Cubic MgTiRhTl from first principles

This crystal was derived from MgTiRhGa (F-43m) by replacing Ga by Tl.

VASP relaxed the cell in r2SCAN, with PBE PAW potentials (Mg, Ti_sv, Rh_pv, Tl_d), a 450 eV cutoff, Gaussian smearing of 0.02 eV. That geometry also served for the hybrid HSE06 (VASP). A copy was also relaxed with PBEsol (Quantum ESPRESSO) and the machine-learned potential PET-OMAD-S+D3(BJ).

Computing times, on virtual CPUs of a shared Intel Xeon server
Method | k-points | One run
r2SCAN (VASP) | 8×8×8 | not given
PBEsol (Quantum ESPRESSO) | 8×8×8 | 1.9 min on 1 CPU
TM (VASP) | 8×8×8 | not given
LAK (VASP) | 8×8×8 | not given
HSE06 (VASP) | 4×4×4 | not given
TPSSh (VASP) | 4×4×4 | not given
PET-OMAD-S+D3(BJ) | n/a | under 1 s on 1 CPU
One run is the wall time to compute the 4-atom cell from scratch, at fixed geometry with those k-points, plus any analysis of its bands, orbitals and charges, which differs between methods.

Spin-orbit coupling is left out of the properties listed below, though the crystal holds Tl.

The crystal is cubic (F-43m). Its primitive cell in POSCAR format:
MgTiRhTl
1.0
0 3.2387 3.2387
3.2387 0 3.2387
3.2387 3.2387 0
Mg Ti Tl Rh
1 1 1 1
Direct
0 0 0
0.75 0.75 0.75
0.25 0.25 0.25
0.5 0.5 0.5

Property | r2SCAN | HSE06 | PBEsol | PET-OMAD-S+D3(BJ)
Band gap (eV) | 0.57 | 0.73 | 0.51 | n/a
Formation energy (eV/atom) | −0.223 | n/a | −0.199 | −0.240
Volume per atom (Å³) | 16.99 | n/a | 16.74 | 16.08
Bulk modulus (GPa) | n/a | n/a | 127 | 139
Harmonic-mean electron mass (m_e) | 1.252 | n/a | 1.244 | n/a
Harmonic-mean hole mass (m_e) | n/a | n/a | 0.86 | n/a

In r2SCAN the gap is indirect; the valence edge is mainly Ti d and Rh d; the conduction edge is mainly Rh d and Ti d. LAK in the program VASP disagrees on the formation energy, giving −0.074 eV/atom.

At 0 K, r2SCAN finds no imaginary vibration at the zone centre.